Relaxed structures: SnSi5C6

One point defect at a time was put into SnSi5C6: C interstitial; Sn interstitial. The perfect cell has 36 atoms. Its lattice was held, and the atoms relaxed.

A neutral C interstitial in SnSi5C6 (P3m1), 36-atom cell, spin-polarized, relaxed in PBE (VASP):
37
Lattice="0 5.5028 0 -4.7656 -2.7514 0 0 0 15.6752" pbc="T T T"
Si -4.761 -0.931 0.092
Si -3.167 1.829 0.091
Si -1.574 4.589 0.092
C -4.764 0.915 0.698
C -1.583 0.914 0.706
C -3.174 3.668 0.698
Si -3.203 -1.823 2.581
Si -1.604 0.926 2.583
Si -0.023 3.685 2.581
C -3.202 0.027 3.168
C -0.019 0.011 3.216
C -1.624 2.76 3.168
Si -3.237 0.044 5.037
Si -1.657 2.782 5.037
Si -0.053 0.03 5.125
C -1.687 -0.909 5.616
C -0.057 1.915 5.616
C -3.215 1.856 5.748
Si -1.786 -0.925 7.483
Si -0.091 2.009 7.483
Si -3.018 1.742 7.66
C -0.471 0.272 7.925
C -3.258 -0.073 8.189
C -1.566 2.858 8.189
C -4.276 2.469 8.753
Sn -3.14 -0.054 10.408
Sn -1.523 2.746 10.408
Sn -4.66 2.691 10.789
C -1.583 0.914 11.374
C -4.703 0.785 11.474
C -3.031 3.681 11.474
Si -1.575 0.909 13.25
Si -4.729 0.857 13.297
Si -3.107 3.667 13.297
C -4.737 -0.958 13.883
C -3.147 1.817 13.875
C -1.539 4.581 13.883

A neutral Sn interstitial in SnSi5C6 (P3m1), 36-atom cell, relaxed in PBE (VASP):
37
Lattice="0 5.5028 0 -4.7656 -2.7514 0 0 0 15.6752" pbc="T T T"
Si -1.576 -0.875 0.115
Si -3.194 1.874 0.113
Si -0.002 1.867 0.117
C -3.183 -1.8 0.696
C -1.596 0.951 0.703
C -0.005 3.705 0.707
Si -3.204 -1.817 2.551
Si -1.607 0.933 2.561
Si -0.02 3.696 2.558
C -3.209 0.01 3.115
C -1.612 2.773 3.099
C -0.02 0.02 3.191
Si -1.631 2.742 4.933
Si -3.227 -0.012 4.958
Si -0.032 -0.018 5.084
C -1.689 -0.945 5.557
C -3.138 1.787 5.554
C -0.063 1.877 5.596
Si -2.998 1.465 7.409
Si -0.309 2.379 7.397
Si -1.724 4.345 7.402
C -4.699 1.3 7.806
C -2.081 2.767 8.17
C -2.294 0.138 8.438
Sn -0.013 0.428 8.685
Sn -3.124 0.054 10.43
Sn -1.604 2.803 10.391
Sn -4.734 -2.681 11.197
C -4.755 0.821 11.467
C -3.005 -1.699 11.555
C -1.7 1.062 11.552
Si -4.754 0.895 13.325
Si -3.096 -1.747 13.363
Si -1.63 1.011 13.359
C -4.75 -0.891 13.934
C -1.538 -0.849 13.932
C -3.199 1.897 13.929
